La4Bi2AsN2 (C2/m)

The starting structure is a calculated one from the Alexandria database (agm004564527).

Our DFT code relaxed the cell in r2SCAN, with our DFT code's soft PAW datasets, plane waves to 500 eV, Gaussian smearing of 0.1 eV. A copy was also relaxed with PBEsol (our DFT code) and the machine-learned potential PET-OMat-S.

Computing times, on virtual CPUs of a shared AMD EPYC server
Method | k-points | One run
r2SCAN (our DFT code) | 8×8×8 | 3 min on 2 CPUs
r2SCAN (VASP) | 8×8×8 | not given
PBEsol (our DFT code) | 8×8×8 | 92 s on 2 CPUs
r2SCAN+SOC (our DFT code) | 8×8×8 | 1.9 min on 8 CPUs
HSE06 (our DFT code) | 8×8×8 | 2.9 min on 16 CPUs
PET-OMat-S | n/a | under 1 s on 1 CPU
One run is the wall time to compute the 9-atom cell from scratch, at fixed geometry with those k-points, plus any analysis of its bands, orbitals and charges, which differs between methods.

The density of states is a broadened average over interpolated bands, and can be 20% or more from the value at the Fermi level itself.

The crystal is monoclinic (C2/m). Its primitive cell in POSCAR format:
La4Bi2AsN2
1.0
0 -4.2251 0
-8.2176 2.1125 0.0016
-3.7812 2.1125 -8.1308
N As La Bi
2 1 4 2
Direct
0.677 0.3737 0.9802
0.323 0.6263 0.0198
0 0 0
0.7787 0.6868 0.8706
0.2213 0.3132 0.1294
0.5251 0.2561 0.7941
0.4749 0.7439 0.2059
0.8993 0.3513 0.4473
0.1007 0.6487 0.5527

Formation energy (eV/atom): r2SCAN gives −1.384, PBEsol gives −1.188, PET-OMat-S gives −1.208
Volume per atom (Å³): r2SCAN gives 31.37, PBEsol gives 29.95, PET-OMat-S gives 31.64
Bulk modulus (GPa): PBEsol gives 37, PET-OMat-S gives 34
Density of states at E_F (states/eV per atom): r2SCAN gives 0.26, PBEsol gives 0.27
Shear modulus (GPa): PBEsol gives 20, PET-OMat-S gives 17
Debye temperature from elasticity (K): PBEsol gives 184, PET-OMat-S gives 171

It has no band gap in r2SCAN. It has none in HSE06 either. With 11×11×11 k-points in place of 8×8×8, r2SCAN gives a density of states at E_F of 0.31 states/eV per atom.

At 0 K, PBEsol finds no imaginary vibration at the zone centre.